Relaxed structures: Mg4Zn4S7Se

In Mg4Zn4S7Se, one S atom in 14 (site 5 of 7) was replaced by N or Cl. All runs used one cell of 32 atoms, in which the atoms and the lattice relaxed.

Mg4Zn4S7Se (Pm), relaxed in r2SCAN:
{"group": "Pm", "cell": {"a": 6.816, "b": 3.929, "c": 12.849, "beta": 90.05}, "sites": [["Mg", "1a", 0.3311, 0, 0.7464], ["Mg", "1a", 0.6682, 0, 0.253], ["Mg", "1b", 0.4976, 0.5, 0.0001], ["Mg", "1b", 0.8355, 0.5, 0.7512], ["S", "1a", 0.0072, 0, 0.1848], ["S", "1a", 0.3237, 0, 0.9368], ["S", "1a", 0.6658, 0, 0.4438], ["S", "1a", 0.9977, 0, 0.6831], ["S", "1b", 0.4946, 0.5, 0.1895], ["S", "1b", 0.5023, 0.5, 0.684], ["S", "1b", 0.8417, 0.5, 0.9427], ["Se", "1b", 0.1666, 0.5, 0.4356], ["Zn", "1a", 0.0019, 0, 0.0018], ["Zn", "1a", 0.9915, 0, 0.5017], ["Zn", "1b", 0.1671, 0.5, 0.2435], ["Zn", "1b", 0.5074, 0.5, 0.502]]}

N substituting for S (site 5 of 7) in Mg4Zn4S7Se (Pm), 1 in 14, relaxed in r2SCAN:
32
Lattice="0 7.7152 0 6.7609 -3.8576 -0.0068 0.0128 -3.8576 -12.7611" pbc="T T T"
S 6.691 -3.858 -10.497
S 3.434 -1.959 -10.424
S 6.729 0 -10.414
S 3.434 1.959 -10.424
Zn 5.625 -5.776 -9.706
Zn 5.625 -1.939 -9.706
Mg 2.243 0 -9.679
Mg 2.257 -3.858 -9.519
Se 5.622 -1.925 -7.226
S 2.265 0 -7.176
Se 5.622 1.925 -7.226
S 2.259 3.858 -7.052
Zn 3.333 -1.899 -6.289
Zn 0.097 0 -6.348
Zn 3.333 1.899 -6.289
Zn 0.06 3.858 -6.273
S 0.029 0 -4.059
S 3.406 -1.873 -3.979
S 6.735 0 -3.987
S 3.406 1.873 -3.979
Mg 4.536 3.858 -3.209
Mg 1.145 1.931 -3.13
Mg 1.145 5.784 -3.13
Mg 4.558 0 -2.841
N 4.541 0 -0.816
S 4.559 3.858 -0.788
S 1.089 1.954 -0.702
S 1.089 5.762 -0.702
Zn 6.367 0 -0.157
Mg 3.558 -1.663 -0.129
Mg 3.558 1.663 -0.129
Zn 6.754 -3.858 -0.029

N substituting for S (site 5 of 7) in Mg4Zn4S7Se (Pm), 1 in 14, relaxed in PBEsol:
32
Lattice="0 7.6782 0 6.7328 -3.8391 -0.0066 0.0123 -3.8391 -12.7144" pbc="T T T"
S 6.65 -3.839 -10.464
S 3.421 -1.949 -10.386
S 6.69 0 -10.38
S 3.421 1.949 -10.386
Zn 5.599 -5.749 -9.669
Zn 5.599 -1.929 -9.669
Mg 2.224 0 -9.643
Mg 2.24 -3.839 -9.479
Se 5.598 -1.916 -7.204
Se 5.598 1.916 -7.204
S 2.258 0 -7.147
S 2.252 3.839 -7.018
Zn 3.319 -1.89 -6.269
Zn 0.099 0 -6.33
Zn 3.319 1.89 -6.269
Zn 0.061 3.839 -6.258
S 0.033 0 -4.053
S 3.395 -1.857 -3.974
S 6.708 0 -3.986
S 3.395 1.857 -3.974
Mg 4.518 3.839 -3.199
Mg 1.142 1.923 -3.108
Mg 1.142 5.755 -3.108
Mg 4.548 0 -2.829
N 4.53 0 -0.81
S 4.542 3.839 -0.781
S 1.078 1.952 -0.68
S 1.078 5.726 -0.68
Zn 6.344 0 -0.152
Mg 3.544 -1.654 -0.13
Mg 3.544 1.654 -0.13
Zn 6.726 -3.839 -0.029

Cl substituting for S (site 5 of 7) in Mg4Zn4S7Se (Pm), 1 in 14, spin-polarized, relaxed in r2SCAN:
32
Lattice="0 7.8658 0 6.8847 -3.9329 0.0391 -0.0738 -3.9329 -12.8731" pbc="T T T"
Mg 3.244 -1.784 -12.801
Zn 6.775 0 -12.799
Mg 3.244 1.784 -12.801
Zn 0.928 0 -12.472
S 6.784 0 -10.451
S 6.769 -3.933 -10.357
S 3.467 -2.013 -10.394
S 3.467 2.013 -10.394
Zn 5.688 -5.908 -9.685
Zn 5.688 -1.958 -9.685
Mg 2.266 0 -9.695
Mg 2.218 -3.933 -9.581
Se 5.672 -1.96 -7.218
S 2.256 0 -7.198
Se 5.672 1.96 -7.218
S 2.218 3.933 -7.124
Zn 0.024 0 -6.475
Zn 3.325 -1.957 -6.418
Zn 3.325 1.957 -6.418
Zn -0.018 3.933 -6.396
S 3.363 -1.978 -4.064
S -0.021 0 -4.142
S 3.363 1.978 -4.064
S 6.803 0 -4.013
Mg 4.502 0 -3.292
Mg 4.587 3.933 -3.3
Mg 1.071 1.961 -3.237
Mg 1.071 5.905 -3.237
S 4.696 3.933 -0.859
Cl 4.38 0 -0.828
S 1.035 1.905 -0.801
S 1.035 5.961 -0.801

Cl substituting for S (site 5 of 7) in Mg4Zn4S7Se (Pm), 1 in 14, spin-polarized, relaxed in PBEsol:
32
Lattice="0 7.8378 0 6.86 -3.9189 0.0396 -0.0748 -3.9189 -12.8213" pbc="T T T"
Mg 3.244 -1.796 -12.761
Mg 3.244 1.796 -12.761
Zn 6.747 0 -12.736
Zn 0.897 0 -12.43
S 3.457 -2.003 -10.357
S 6.746 0 -10.405
S 3.457 2.003 -10.357
S 6.74 -3.919 -10.319
Zn 5.665 -5.888 -9.644
Zn 5.665 -1.95 -9.644
Mg 2.255 0 -9.638
Mg 2.203 -3.919 -9.54
Se 5.65 -1.952 -7.191
S 2.248 0 -7.156
Se 5.65 1.952 -7.191
S 2.211 3.919 -7.087
Zn 0.021 0 -6.459
Zn 3.312 -1.953 -6.394
Zn 3.312 1.953 -6.394
Zn -0.017 3.919 -6.374
S 3.347 -1.974 -4.053
S -0.021 0 -4.139
S 3.347 1.975 -4.053
S 6.782 0 -4.004
Mg 4.485 0 -3.294
Mg 4.573 3.919 -3.286
Mg 1.064 1.951 -3.218
Mg 1.064 5.887 -3.218
Cl 4.395 0 -0.824
S 1.031 1.895 -0.777
S 4.685 3.919 -0.845
S 1.031 5.943 -0.777
